Computed properties of Mg4Hg2S5Se (P3m1)

Mg4Hg2S5Se was modelled from Cd4Hg2S5Se (P3m1; itself made from CdS by substitution) by replacing Cd by Mg.

How was it computed?
We optimised the atoms and lattice with plane-wave r2SCAN in VASP, keeping the symmetry. We then ran the hybrid HSEsol (VASP) on the result. For comparison we relaxed it with PBEsol (VASP).

Computing times, on virtual CPUs of a shared Intel Xeon server
Method | k-points | One run
r2SCAN (VASP) | 8×8×2 | 3.9 min on 4 CPUs
PBEsol (VASP) | 8×8×2 | 2.9 min on 1 CPU
HSEsol (VASP) | 5×5×1 | 4.4 min on 6 CPUs
One run is the wall time to compute the 12-atom cell from scratch, at fixed geometry with those k-points, plus any analysis of its bands, orbitals and charges, which differs between methods.

Spin-orbit coupling is left out of the properties listed below, though the crystal holds Hg. The formation energy's elemental references include the S8 molecule.

Where are the atoms?
The crystal is trigonal (P3m1). Its primitive cell in POSCAR format:
Mg4Hg2S5Se
1.0
4.1089 0 0
-2.0545 3.5584 0
0 0 19.9245
S Se Mg Hg
5 1 4 2
Direct
0 0 0.3004
0.6667 0.3333 0.1428
0 0 0.6178
0.6667 0.3333 0.4591
0.6667 0.3333 0.7769
0 0 0.9574
0 0 0.1774
0 0 0.4949
0.6667 0.3333 0.3362
0.6667 0.3333 0.6533
0.6667 0.3333 0.0143
0 0 0.8234

Mg has 4 S at 2.45 to 2.48 Å.

What does the calculation predict?
Property | Method and value
Band gap (eV) | r2SCAN gives 0.74, HSEsol gives 1.15, PBEsol gives 0.38
Formation energy (eV/atom) | r2SCAN gives −1.160, PBEsol gives −0.993
Volume per atom (Å³) | r2SCAN gives 24.28, PBEsol gives 24.04
Harmonic-mean electron mass (m_e) | r2SCAN gives 0.165, PBEsol gives 0.102
Harmonic-mean hole mass (m_e) | r2SCAN gives 0.33, PBEsol gives 0.22

In r2SCAN the gap is direct; the valence edge is mainly Se p and Hg d; the conduction edge is mainly Hg s and S p.

What is known of its stability?
At 0 K, the machine-learned potential PET-OMat-S finds no imaginary vibration in a supercell of 48 atoms.